Relaxed structures: In3P2As

In In3P2As, every As atom was replaced by N or Sb. Each began in the structure of In3P2As, and the atoms and the lattice relaxed within its symmetry.

In3P2As (P3m1), relaxed in r2SCAN:
{"group": "P3m1", "cell": {"a": 4.223, "c": 10.346}, "sites": [["As", "1a", 0, 0, 0.4176], ["In", "1a", 0, 0, 0.6726], ["In", "1b", "1/3", "2/3", 0], ["In", "1c", "2/3", "1/3", 0.3272], ["P", "1b", "1/3", "2/3", 0.7525], ["P", "1c", "2/3", "1/3", 0.0801]]}

In3P2As (P3m1), relaxed in r2SCAN+rVV10+SOC:
{"group": "P3m1", "cell": {"a": 4.206, "c": 10.303}, "sites": [["As", "1a", 0, 0, 0.4177], ["In", "1a", 0, 0, 0.6726], ["In", "1b", "1/3", "2/3", 0.0001], ["In", "1c", "2/3", "1/3", 0.3272], ["P", "1b", "1/3", "2/3", 0.7524], ["P", "1c", "2/3", "1/3", 0.08]]}

In3P2N (P3m1), relaxed in r2SCAN:
{"group": "P3m1", "cell": {"a": 3.963, "c": 9.784}, "sites": [["In", "1a", 0, 0, 0.6381], ["In", "1b", "1/3", "2/3", 0.9982], ["In", "1c", "2/3", "1/3", 0.3591], ["N", "1a", 0, 0, 0.4164], ["P", "1b", "1/3", "2/3", 0.7395], ["P", "1c", "2/3", "1/3", 0.0986]]}

In3P2N (P3m1), relaxed in r2SCAN+rVV10+SOC:
{"group": "P3m1", "cell": {"a": 3.946, "c": 9.755}, "sites": [["In", "1a", 0, 0, 0.6378], ["In", "1b", "1/3", "2/3", 0.9981], ["In", "1c", "2/3", "1/3", 0.3593], ["N", "1a", 0, 0, 0.416], ["P", "1b", "1/3", "2/3", 0.7397], ["P", "1c", "2/3", "1/3", 0.0991]]}

In3P2Sb (P3m1), relaxed in r2SCAN:
{"group": "P3m1", "cell": {"a": 4.325, "c": 10.649}, "sites": [["In", "1a", 0, 0, 0.6854], ["In", "1b", "1/3", "2/3", 0], ["In", "1c", "2/3", "1/3", 0.3126], ["P", "1b", "1/3", "2/3", 0.7588], ["P", "1c", "2/3", "1/3", 0.0732], ["Sb", "1a", 0, 0, 0.4199]]}

In3P2Sb (P3m1), relaxed in r2SCAN+rVV10+SOC:
{"group": "P3m1", "cell": {"a": 4.304, "c": 10.604}, "sites": [["In", "1a", 0, 0, 0.6855], ["In", "1b", "1/3", "2/3", 0], ["In", "1c", "2/3", "1/3", 0.3124], ["P", "1b", "1/3", "2/3", 0.7588], ["P", "1c", "2/3", "1/3", 0.073], ["Sb", "1a", 0, 0, 0.4203]]}

In3P2Sb (P3m1), held on the lattice of In3P2As, relaxed in r2SCAN:
{"group": "P3m1", "cell": {"a": 4.224, "c": 10.346}, "sites": [["In", "1a", 0, 0, 0.6867], ["In", "1b", "1/3", "2/3", 0.0006], ["In", "1c", "2/3", "1/3", 0.312], ["P", "1b", "1/3", "2/3", 0.758], ["P", "1c", "2/3", "1/3", 0.0715], ["Sb", "1a", 0, 0, 0.4213]]}

In3P2Sb (P3m1), held on the lattice of In3P2As, relaxed in PBEsol:
{"group": "P3m1", "cell": {"a": 4.205, "c": 10.299}, "sites": [["In", "1a", 0, 0, 0.687], ["In", "1b", "1/3", "2/3", 0.0007], ["In", "1c", "2/3", "1/3", 0.3117], ["P", "1b", "1/3", "2/3", 0.7579], ["P", "1c", "2/3", "1/3", 0.0711], ["Sb", "1a", 0, 0, 0.4216]]}

In3P2Sb (P3m1), held on the lattice of In3P2As, relaxed in r2SCAN+rVV10+SOC:
{"group": "P3m1", "cell": {"a": 4.206, "c": 10.303}, "sites": [["In", "1a", 0, 0, 0.6869], ["In", "1b", "1/3", "2/3", 0.0006], ["In", "1c", "2/3", "1/3", 0.3118], ["P", "1b", "1/3", "2/3", 0.7579], ["P", "1c", "2/3", "1/3", 0.0712], ["Sb", "1a", 0, 0, 0.4216]]}
